Relaxed structures: MnS5F

Sheets with different numbers of (001) layers were taken from layered MnS5F, stacked as in the bulk. Indices refer to the conventional cell of the ordered crystal (P1). Each sheet stands free in vacuum, and its atoms and in-plane lattice relaxed.

MnS5F (P1), spin-polarized, relaxed in r2SCAN+rVV10 (doubtful):
7
Lattice="4.1581 0.1546 -0.0221 -1.7012 4.4388 -0.2209 -1.1995 -1.914 7.7567" pbc="T T T"
Mn 0.001 0.372 0.242
F 2.081 0.459 0.513
S 1.908 3.555 2.334
S 0.572 1.977 2.428
S -0.835 2.763 3.683
S 1.237 1.246 6.111
S -1.192 0.082 6.176

A sheet of MnS5F (P1), 1 layer, spin-polarized, unstable to distortion according to a learned potential, relaxed in rVV10:
7
Lattice="4.7032 -0.0095 0 -1.0811 4.1064 0 0 0 17.9079" pbc="T T F"
S 3.878 1.923 6.496
S 0.476 0.91 7.694
S 2.578 2.946 7.694
Mn 1.527 1.928 9.71
F 0.986 3.981 9.696
S 0.007 1.387 11.418
S 3.046 2.468 11.418

A sheet of MnS5F (P1), 1 layer, spin-polarized, unstable to distortion according to a learned potential, relaxed in r2SCAN+rVV10:
7
Lattice="4.6316 -0.0474 0 -1.0978 4.0703 0 0 0 17.9079" pbc="T T F"
S 3.804 1.871 6.477
S 0.433 0.882 7.662
S 2.543 2.907 7.662
Mn 1.488 1.895 9.707
F 0.939 3.93 9.682
S -0.035 1.344 11.469
S 3.01 2.445 11.469

A sheet of MnS5F (P1), 2 layers, spin-polarized, relaxed in rVV10:
14
Lattice="4.6954 -0.0027 0 -1.0737 4.1116 0 0 0 25.2326" pbc="T T F"
S 3.893 1.938 6.487
S 0.5 0.921 7.686
S 2.589 2.958 7.683
Mn 1.548 1.941 9.694
F 1.012 3.999 9.696
S 0.03 1.39 11.397
S 3.072 2.502 11.391
S 1.028 3.997 13.833
S 0.816 0.916 15.044
S 2.317 2.965 15.04
F 3.907 1.933 17.042
Mn 3.37 3.994 17.037
S 1.847 3.435 18.744
S 1.266 0.426 18.753
